Relaxed structures: Ba2PtNiZn6

In Ba2PtNiZn6, every Ni atom was replaced by Fe or Cu. Each began in the structure of Ba2PtNiZn6, and the atoms and the lattice relaxed within its symmetry.

Ba2PtNiZn6 (Fm-3m), unstable to distortion according to a learned potential, relaxed in PBEsol (GPAW):
{"group": "Fm-3m", "cell": {"a": 9.536}, "sites": [["Ba", "8c", 0.25, 0.25, 0.25], ["Ni", "4a", 0, 0, 0], ["Pt", "4b", 0, 0, 0.5], ["Zn", "24e", 0, 0, 0.2415]]}

Ba2PtFeZn6 (Fm-3m), unstable to distortion according to a learned potential, relaxed in PBEsol (GPAW):
{"group": "Fm-3m", "cell": {"a": 9.56}, "sites": [["Ba", "8c", 0.25, 0.25, 0.25], ["Fe", "4a", 0, 0, 0], ["Pt", "4b", 0, 0, 0.5], ["Zn", "24e", 0, 0, 0.2411]]}

Ba2PtCuZn6 (Fm-3m), unstable to distortion according to a learned potential, relaxed in PBEsol (GPAW):
{"group": "Fm-3m", "cell": {"a": 9.582}, "sites": [["Ba", "8c", 0.25, 0.25, 0.25], ["Cu", "4a", 0, 0, 0], ["Pt", "4b", 0, 0, 0.5], ["Zn", "24e", 0, 0, 0.2445]]}
